Crystal record: Be2Cd3Se5 (R3m)

This crystal was derived from Be2Zn3Se5 (R3m; itself made from ZnSe by substitution) by replacing Zn by Cd.

We optimised the atoms and lattice with plane-wave HSE06 in our DFT code, keeping the symmetry. For comparison we relaxed it with r2SCAN (our DFT code) and the machine-learned potential MACE-MPA-0.

Computing times, on virtual CPUs of a shared AMD EPYC server
Method | k-points | One run
HSE06 (our DFT code) | 4×4×4 | 85 s on 2 CPUs
r2SCAN (our DFT code) | 7×7×7 | 2.3 min on 1 CPU
LAK (VASP) | 7×7×7 | not given
TASK (VASP) | 7×7×7 | not given
DD-r2SCANH (VASP) | 4×4×4 | not given
MACE-MPA-0 | n/a | under 1 s on 1 CPU
One run is the wall time to compute the 10-atom cell from scratch, at fixed geometry with those k-points, plus any analysis of its bands, orbitals and charges, which differs between methods. One run of DD-r2SCANH (VASP) leaves out the run for its permittivity. Semilocal runs correct the energies, forces and stresses of HSE06 (our DFT code) for a coarse k-mesh, and a single run's time leaves them out.

The HSE06 k-mesh is coarse, which can put its gap about 0.05 eV off.

Property | Method and value
Band gap (eV) | HSE06 gives 1.85, r2SCAN gives 1.39
Formation energy (eV/atom) | HSE06 gives −0.708, r2SCAN gives −0.714, MACE-MPA-0 gives −0.579
Volume per atom (Å³) | HSE06 gives 23.99, r2SCAN gives 23.98, MACE-MPA-0 gives 24.54
Bulk modulus (GPa) | MACE-MPA-0 gives 53
Harmonic-mean electron mass (m_e) | r2SCAN gives 0.154
Harmonic-mean hole mass (m_e) | r2SCAN gives 0.36

In HSE06 the gap is direct. Rev-vdW-DF2 in the program VASP disagrees on the band gap, giving 0.75 eV. PBEsol in our DFT code disagrees on the band gap, giving 0.85 eV.

At 0 K, HSE06 finds no imaginary vibration at the zone centre, though PBEsol in our DFT code finds a vibration that is very soft or unstable.

data_Be2Cd3Se5
_symmetry_space_group_name_H-M 'R3m'
_symmetry_Int_Tables_number 160
_cell_length_a 4.038
_cell_length_b 4.038
_cell_length_c 50.963
_cell_angle_alpha 90
_cell_angle_beta 90
_cell_angle_gamma 120
loop_
_atom_site_label
_atom_site_fract_x
_atom_site_fract_y
_atom_site_fract_z
Be1 0 0 0.7954
Be2 0 0 0.406
Cd1 0 0 0.0084
Cd2 0 0 0.6011
Cd3 0 0 0.194
Se1 0 0 0.6523
Se2 0 0 0.2452
Se3 0 0 0.8384
Se4 0 0 0.4493
Se5 0 0 0.0599